In6AlAs7 (I-4m2)

The starting structure is that of InAs (F-43m), with 1/7 of the In replaced by Al in one ordered arrangement.

The geometry is from PBEsol (420 eV cutoff) under symmetry constraints. Single-point runs followed with the hybrid PBE0. Values from the machine-learned potential SevenNet-0 follow a separate relaxation.

Computing times, on virtual CPUs of a shared Intel Xeon (Granite Rapids) server
Method | k-points | One run
PBEsol | 6×6×6 | 2.3 min on 2 CPUs
r2SCAN+rVV10 | 6×6×6 | 2.5 min on 2 CPUs
PBE0 | 3×3×3 | 7.3 min on 2 CPUs
SevenNet-0 | n/a | under 1 s on 1 CPU
One run is the wall time to compute the 14-atom cell from scratch, at fixed geometry with those k-points, plus any analysis of its bands, orbitals and charges, which differs between methods.

The crystal is tetragonal (I-4m2). Its primitive cell in extended XYZ format, in Å:
14
Lattice="3.0166 0 3.0166 -3.0166 0 3.0166 3.0166 -21.0399 0" pbc="T T T"
Al 1.508 -10.52 1.508
As 3.017 -6.138 3.017
As 0 -3.07 3.017
As 0 0 0
As 3.017 -17.97 3.017
As 0 -14.902 3.017
As 3.017 -11.82 3.017
As 0 -9.219 3.017
In 1.508 -4.604 1.508
In 1.508 -1.535 4.525
In 1.508 -19.505 4.525
In 1.508 -16.436 1.508
In 1.508 -13.368 4.525
In 1.508 -7.672 4.525

Al has 4 As at 2.50 Å; In has 4 As at 2.63 to 2.64 Å.

Property | PBEsol | PBE0 | SevenNet-0
Band gap (eV) | 0.00 | 1.25 | n/a
Formation energy (eV/atom) | −0.221 | n/a | −0.261
Volume per atom (Å³) | 27.35 | n/a | 28.66
Bulk modulus (GPa) | n/a | n/a | 44

It has no band gap in PBEsol. The tight-binding model GFN1-xTB has no result, as it failed a test of convergence.

At 0 K, SevenNet-0 finds no imaginary vibration in a supercell of 56 atoms.